Triclinic Ti2Sn2Te3SSe4 from first principles

Ti2Sn2Te3SSe4 was modelled from TiSnS2Se2 (C2; itself made from SnS2 by substitution) by replacing 75% of the S by Te in an ordered pattern.

How was it computed?
Our DFT code relaxed the cell in r2SCAN, with our DFT code's soft PAW datasets, plane waves to 500 eV, Gaussian smearing of 0.02 eV. That geometry also served for the hybrid HSE06 (VASP). A copy was also relaxed with PBEsol (our DFT code).

Computing times, on virtual CPUs of a shared AMD EPYC server
Method | k-points | One run
r2SCAN (our DFT code) | 4×4×4 | 1.7 min on 2 CPUs
PBEsol (our DFT code) | 4×4×4 | 2.1 min on 1 CPU
TASK (VASP) | 4×4×4 | not given
r2SCANh (VASP) | 3×3×2 | not given
HSE06 (VASP) | 3×3×2 | not given
One run is the wall time to compute the 12-atom cell from scratch, at fixed geometry with those k-points, plus any analysis of its bands, orbitals and charges, which differs between methods.

Spin-orbit coupling is left out of the properties listed below, though the crystal holds Te. The formation energy's elemental references include the S8 molecule.

What does the calculation predict?
Band gap (eV): r2SCAN gives 0.42, HSE06 gives 0.87, PBEsol gives 0.11
Formation energy (eV/atom): r2SCAN gives −0.582, PBEsol gives −0.413
Volume per atom (Å³): r2SCAN gives 33.11, PBEsol gives 30.16
Bulk modulus (GPa): PBEsol gives 15

In r2SCAN the gap is indirect; the valence edge is mainly Te p.

What is known of its stability?
At 0 K, r2SCAN finds no imaginary vibration at the zone centre. Its r2SCAN energy of mixing from TiSnS2Se2 and TiSnTe2Se2 in the C2 structure is +4 meV/atom.

Where are the atoms?
The crystal is triclinic (P1). Its primitive cell in POSCAR format:
Ti2Sn2Te3SSe4
1.0
4.3095 -5.4571 -0.0569
4.1886 5.3626 0.0216
-0.0336 0.0592 8.6433
Te S Ti Se Sn
3 1 2 4 2
Direct
0.6323 0.3665 0.2325
0.1253 0.8549 0.737
0.6293 0.3764 0.7729
0.1182 0.8572 0.2423
0.0173 0.5138 0.2473
0.5123 0.9829 0.7548
0.1162 0.3835 0.486
0.6222 0.8869 0.0035
0.1174 0.3809 0.0129
0.6123 0.8958 0.506
0.0016 0.9936 0.0072
0.4955 0.5075 0.4976